Relaxed structures: MgZnO2

In MgZnO2, one Zn atom in 8 was replaced by Mn or In. All runs used one cell of 32 atoms, in which the atoms and the lattice relaxed.

Mn substituting for Zn in MgZnO2 (Pmn21), 1 in 8, spin-polarized, relaxed in PBEsol (VASP):
32
Lattice="0 5.6203 5.1831 0 -5.6211 5.184 6.5469 0.0004 -5.1835" pbc="T T T"
Mg 4.909 -0.48 -2.593
O 3.281 0.445 -1.98
Zn 4.905 -2.323 0.006
Mg 3.271 0.473 -0.002
Zn 4.905 3.298 0.03
O 3.278 -3.273 0.616
O 1.634 -0.435 0.611
O 4.903 -0.443 0.612
O 3.269 2.347 0.616
Zn 3.272 -3.297 2.609
Mg 1.638 -0.48 2.591
Mg 4.899 -0.463 2.59
Mn 0 2.331 2.619
Zn 3.275 2.324 2.609
O 1.636 -2.356 3.198
O 4.874 -2.324 3.224
O 0 0.405 3.218
O 3.265 0.445 3.203
O 1.673 3.297 3.223
O 4.911 3.265 3.197
Mg 0 -5.153 5.169
Zn 1.642 -2.323 5.19
Mg 0 0.458 5.194
Mg 3.276 0.472 5.182
Zn 1.642 3.297 5.214
O 0 -3.271 5.765
O 1.644 -0.444 5.795
O 4.913 -0.436 5.795
O 0 2.344 5.792
Mg 1.647 -0.463 7.773
Zn 0 2.323 7.793
O 0 0.433 8.373

In substituting for Zn in MgZnO2 (Pmn21), 1 in 8, relaxed in PBEsol (VASP):
32
Lattice="0 5.6639 5.2217 0 -5.666 5.224 6.5868 0.0011 -5.2229" pbc="T T T"
Mg 4.925 -0.506 -2.615
O 3.319 0.456 -1.987
Zn 4.908 -2.333 -0.024
Mg 3.289 0.48 -0.001
Zn 4.919 3.334 0.079
O 3.303 -3.305 0.627
O 4.92 -0.456 0.622
O 1.64 -0.427 0.625
O 3.284 2.36 0.626
Zn 3.265 -3.333 2.621
Mg 1.662 -0.507 2.608
Mg 4.904 -0.433 2.603
Zn 3.322 2.332 2.62
In 0 2.369 2.648
O 1.635 -2.382 3.209
O 3.268 0.455 3.236
O 4.951 3.283 3.207
O 4.848 -2.298 3.28
O 0 0.36 3.277
O 1.739 3.367 3.279
Mg 0 -5.223 5.169
Zn 1.679 -2.334 5.199
Mg 3.298 0.479 5.222
Mg 0 0.43 5.28
Zn 1.668 3.333 5.302
O 0 -3.31 5.75
O 1.667 -0.457 5.845
O 4.947 -0.428 5.848
O 0 2.352 5.799
Mg 1.683 -0.434 7.826
Zn 0 2.333 7.828
O 0 0.425 8.407
